Trigonal RuIrPtCu from first principles

This crystal was derived from RuIrAgCu (P3m1; itself made from RuIr by substitution) by replacing Ag by Pt.

How was it computed?
The geometry is from PBEsol (420 eV cutoff) under symmetry constraints. Values from the machine-learned potential PET-MAD-S 1.6 follow a separate relaxation.

Computing times, on virtual CPUs of a shared Intel Xeon (Granite Rapids) server
Method | k-points | One run
PBEsol | 15×15×4 | 46 s on 1 CPU
r2SCAN | 15×15×4 | 71 s on 1 CPU
PET-MAD-S 1.6 | n/a | under 1 s on 1 CPU
One run is the wall time to compute the 4-atom cell from scratch, at fixed geometry with those k-points, plus any analysis of its bands, orbitals and charges, which differs between methods.

The plasma energy is the unscreened one, from the bands' slopes on the Fermi surface, which was sampled on a fine grid of its own, and not on the k-mesh. It is not the plasmon's energy, which is shifted by transitions between bands. Among metals that have been measured, Drude fits to optical data mostly come within 10% of such values for simple and noble metals. They are up to about 40% lower for transition metals and their compounds, and lower still for strongly correlated ones. The mean over directions is a root mean square. Spin-orbit coupling can matter with Ir and Pt: in tests on metals with 5d elements, it lowered the plasma energy by 5% typically and 17% at most. The resistivity is only the part that phonons cause in a perfect, ordered crystal, by the Boltzmann equation with harmonic phonons and no thermal expansion. In tests, half of 39 compounds measured 1.2 to 2 times PBEsol's, in part from their defects. A third measured more, carbides often several times as much, and a few somewhat less. Spin-orbit coupling is left out, and can matter with Ir or Pt: in tests with Ta, W, Re, Ir and Pt, leaving it out put the resistivity 4 to 36% low. The mean over directions is the inverse of the mean conductivity, and is near a polycrystal's value.

What does the calculation predict?
Property | Method and value
Formation energy (eV/atom) | PBEsol gives 0.067, PET-MAD-S 1.6 gives 0.042
Volume per atom (Å³) | PBEsol gives 13.66, PET-MAD-S 1.6 gives 13.86
Resistivity from phonons at 300 K (mean over directions), in μΩ cm | PBEsol gives 14.4
Drude plasma energy (mean over directions), in eV | PBEsol gives 6.27

It has no band gap in PBEsol, and the states at the Fermi level are mainly Ru d, Ir d and Pt d.

What is known of its stability?
At 0 K, PBEsol finds no imaginary vibration in a supercell of 128 atoms. In PBEsol it is unstable against its elements.

Where are the atoms?
The crystal is trigonal (P3m1). Its primitive cell in extended XYZ format, in Å:
4
Lattice="2.6958 0 0 -1.3479 2.3346 0 0 0 8.6842" pbc="T T T"
Cu 0 1.556 2.125
Ru 0 0 0.013
Pt 0 0 4.273
Ir 0 1.556 6.616